Relaxed structures: SiC

In SiC, every Si atom was replaced by Ti, Zr, Sn or Ta. Each began in the structure of SiC, and the atoms and the lattice relaxed within its symmetry.

SnC (Fm-3m), relaxed in PBEsol (VASP):
{"group": "Fm-3m", "cell": {"a": 4.746}, "sites": [["C", "4b", 0, 0, 0.5], ["Sn", "4a", 0, 0, 0]]}
